Relaxed structures: Cs2AgInCl6

In Cs2AgInCl6, a fraction x of the Cs atoms was replaced by Rb. Every composition used one cell of 10 atoms with 2 of these sites, and the atoms and the lattice relaxed.

Rb2AgInCl6 (Fm-3m), unstable to distortion according to a learned potential, relaxed in PBE (VASP):
{"group": "Fm-3m", "cell": {"a": 10.547}, "sites": [["Ag", "4b", 0, 0, 0.5], ["Cl", "24e", 0, 0, 0.2423], ["In", "4a", 0, 0, 0], ["Rb", "8c", 0.25, 0.25, 0.25]]}
